Ga4GeSb2Se (I-42m)

The starting structure is a calculated one from the Alexandria database (agm004871976).

Method
The geometry is from r2SCAN (our DFT code, 500 eV cutoff) under symmetry constraints. Values from the hybrid HSE06 (our DFT code), PBEsol (our DFT code) and the machine-learned potential PET-MAD-S 1.6 follow a separate relaxation.

Computing times, on virtual CPUs of a shared AMD EPYC server
Method | k-points | One run
r2SCAN (our DFT code) | 6×6×6 | 85 s on 1 CPU
PBEsol (our DFT code) | 6×6×6 | 62 s on 1 CPU
TPSS (VASP) | 6×6×6 | not given
HSE06 (our DFT code) | 3×3×3 | 99 s on 1 CPU
PBE0 (VASP) | 3×3×3 | not given
PET-MAD-S 1.6 | n/a | 1 s on 1 CPU
One run is the wall time to compute the 8-atom cell from scratch, at fixed geometry with those k-points, plus any analysis of its bands, orbitals and charges, which differs between methods. Semilocal runs correct the energies, forces and stresses of HSE06 (our DFT code) and PBE0 (VASP) for a coarse k-mesh, and a single run's time leaves them out.

Spin-orbit coupling is left out of the properties listed below, though the crystal holds Sb. The HSE06 k-mesh is coarse, which can put its gap about 0.1 eV off.

Structure
The crystal is tetragonal (I-42m). Its primitive cell in POSCAR format:
Ga4GeSb2Se
1.0
-2.974 2.974 5.9545
2.974 -2.974 5.9545
2.974 2.974 -5.9545
Ga Ge Se Sb
4 1 1 2
Direct
0.8792 0.3575 0
0.6425 0.6425 0.5217
0.3575 0.8792 0
0.1208 0.1208 0.4783
0 0 0
0.5 0.5 0
0.25 0.75 0.5
0.75 0.25 0.5

Ga has 1 Ge at 2.46, 2 Sb at 2.62 and 1 Se at 2.61 Å.

Stability
At 0 K, PBEsol finds no imaginary vibration at the zone centre.

Properties
Property | r2SCAN | HSE06 | PBEsol | PET-MAD-S 1.6
Band gap (eV) | 0.33 | 0.63 | 0.00 | n/a
Formation energy (eV/atom) | −0.267 | −0.275 | −0.171 | −0.259
Volume per atom (Å³) | 26.33 | 26.52 | 26.10 | 26.39
Bulk modulus (GPa) | 55 | n/a | 53 | 52
Harmonic-mean electron mass (m_e) | 0.028 | 0.043 | n/a | n/a
Harmonic-mean hole mass (m_e) | 0.07 | 0.10 | n/a | n/a
Shear modulus (GPa) | 34 | n/a | 31 | 29

In r2SCAN the conduction edge is mainly Ga s and Ga p. PBE0 typically makes a semiconductor's gap 0.5 eV too wide. The hybrid PBE0 in the program VASP disagrees on the band gap, giving 1.20 eV. VdW-DF2 in the program VASP disagrees on the volume per atom, giving 30.38 Å³.